Relaxed structures: HoAgTe2

Films of HoAgTe2 were cut with (001), (100) or (101) faces. Each has the bulk's composition, and bare surfaces. The in-plane lattice was held at the bulk's, and all atoms relaxed.

HoAgTe2 (P-421m), spin-polarized, relaxed in PBEsol (our DFT code):
{"group": "P-42_1m", "cell": {"a": 6.964, "c": 4.673}, "sites": [["Ag", "2a", 0, 0, 0], ["Ho", "2c", 0, 0.5, 0.7993], ["Te", "4e", 0.2012, 0.7012, 0.2886]]}

HoAgTe2 (P-421m), spin-polarized, relaxed in r2SCAN (VASP):
{"group": "P-42_1m", "cell": {"a": 7.192, "c": 4.616}, "sites": [["Ag", "2a", 0, 0, 0], ["Ho", "2c", 0, 0.5, 0.7884], ["Te", "4e", 0.2022, 0.7022, 0.2783]]}

The (001) surface of HoAgTe2 (P-421m), 9.3 Å film, spin-polarized, relaxed in PBEsol (our DFT code):
16
Lattice="6.964 0 0 0 6.964 0 0 0 20.368" pbc="T T F"
Te 2.003 1.479 6.451
Te 4.961 5.485 6.451
Ho 0 3.482 7.263
Ag 0 0 7.847
Ag 3.482 3.482 7.847
Ho 3.482 0 8.597
Te 5.514 2.032 9.331
Te 1.45 4.932 9.331
Te 2.032 1.45 11.037
Te 4.932 5.514 11.037
Ho 0 3.482 11.771
Ag 0 0 12.521
Ag 3.482 3.482 12.521
Ho 3.482 0 13.105
Te 5.485 2.003 13.917
Te 1.479 4.961 13.917
